Relaxed structures: Sc3InN4

One point defect at a time was put into Sc3InN4: N vacancy (next to 1 In and 5 Sc); Sc vacancy (site 1 of 2); Sc vacancy (site 2 of 2). The perfect cell has 32 atoms. Its lattice was held, and the atoms relaxed.

A neutral Sc vacancy (site 1 of 2) in Sc3InN4 (Cmmm), 32-atom cell, relaxed in PBEsol:
{"group": "C2/m", "cell": {"a": 12.694, "b": 6.398, "c": 11.067, "beta": 124.99}, "sites": [["In", "8j", 0.2434, 0.2544, 0.7423], ["N", "4i", 0.1189, 0, 0.747], ["N", "4i", 0.1192, 0.5, 0.25], ["N", "4i", 0.1215, 0, 0.2486], ["N", "4i", 0.129, 0.5, 0.7677], ["N", "8j", 0.1211, 0.2505, 0.9935], ["N", "8j", 0.1286, 0.2301, 0.4919], ["Sc", "2a", 0, 0, 0], ["Sc", "2b", 0, 0.5, 0], ["Sc", "2c", 0, 0, 0.5], ["Sc", "4i", 0.2427, 0.5, 0.5018], ["Sc", "4i", 0.2497, 0, 0.9973], ["Sc", "8j", 0.0002, 0.2549, 0.7464]]}

A neutral Sc vacancy (site 2 of 2) in Sc3InN4 (Cmmm), 32-atom cell, spin-polarized, relaxed in PBEsol:
{"group": "Fmmm", "cell": {"a": 6.398, "b": 12.694, "c": 18.133}, "sites": [["In", "8h", 0, 0.2384, 0], ["In", "8i", 0, 0, 0.2515], ["N", "8i", 0, 0, 0.1279], ["N", "8i", 0, 0, 0.3786], ["N", "16k", 0.25, 0.1303, 0.25], ["N", "16m", 0, 0.2475, 0.1292], ["N", "16o", 0.231, 0.1279, 0.5], ["Sc", "4b", 0, 0, 0.5], ["Sc", "8c", 0, 0.25, 0.25], ["Sc", "32p", 0.2457, 0.1235, 0.1231]]}
